Relaxed structures: BaCuAs

In BaCuAs, every Ba atom was replaced by Mg or Ca. Each began in the structure of BaCuAs, and the atoms and the lattice relaxed within its symmetry.

BaCuAs (P63/mmc), relaxed in PBEsol (VASP):
{"group": "P6_3/mmc", "cell": {"a": 4.287, "c": 9.129}, "sites": [["As", "2d", "1/3", "2/3", 0.75], ["Ba", "2a", 0, 0, 0], ["Cu", "2c", "1/3", "2/3", 0.25]]}

BaCuAs (P63/mmc), relaxed in LDA (GPAW):
{"group": "P6_3/mmc", "cell": {"a": 4.239, "c": 9.105}, "sites": [["As", "2d", "1/3", "2/3", 0.75], ["Ba", "2a", 0, 0, 0], ["Cu", "2c", "1/3", "2/3", 0.25]]}

BaCuAs (P63/mmc), relaxed in vdW-DF3-opt1 (Quantum ESPRESSO):
{"group": "P6_3/mmc", "cell": {"a": 4.311, "c": 9.133}, "sites": [["As", "2d", "1/3", "2/3", 0.75], ["Ba", "2a", 0, 0, 0], ["Cu", "2c", "1/3", "2/3", 0.25]]}

MgCuAs (P63/mmc), relaxed in vdW-DF3-opt1 (Quantum ESPRESSO):
{"group": "P6_3/mmc", "cell": {"a": 4.067, "c": 7.076}, "sites": [["As", "2d", "1/3", "2/3", 0.75], ["Cu", "2c", "1/3", "2/3", 0.25], ["Mg", "2a", 0, 0, 0]]}

MgCuAs (P63/mmc), relaxed in r2SCAN (VASP):
{"group": "P6_3/mmc", "cell": {"a": 4.062, "c": 7.112}, "sites": [["As", "2d", "1/3", "2/3", 0.75], ["Cu", "2c", "1/3", "2/3", 0.25], ["Mg", "2a", 0, 0, 0]]}

CaCuAs (P63/mmc), relaxed in vdW-DF3-opt1 (Quantum ESPRESSO):
{"group": "P6_3/mmc", "cell": {"a": 4.148, "c": 7.792}, "sites": [["As", "2d", "1/3", "2/3", 0.75], ["Ca", "2a", 0, 0, 0], ["Cu", "2c", "1/3", "2/3", 0.25]]}
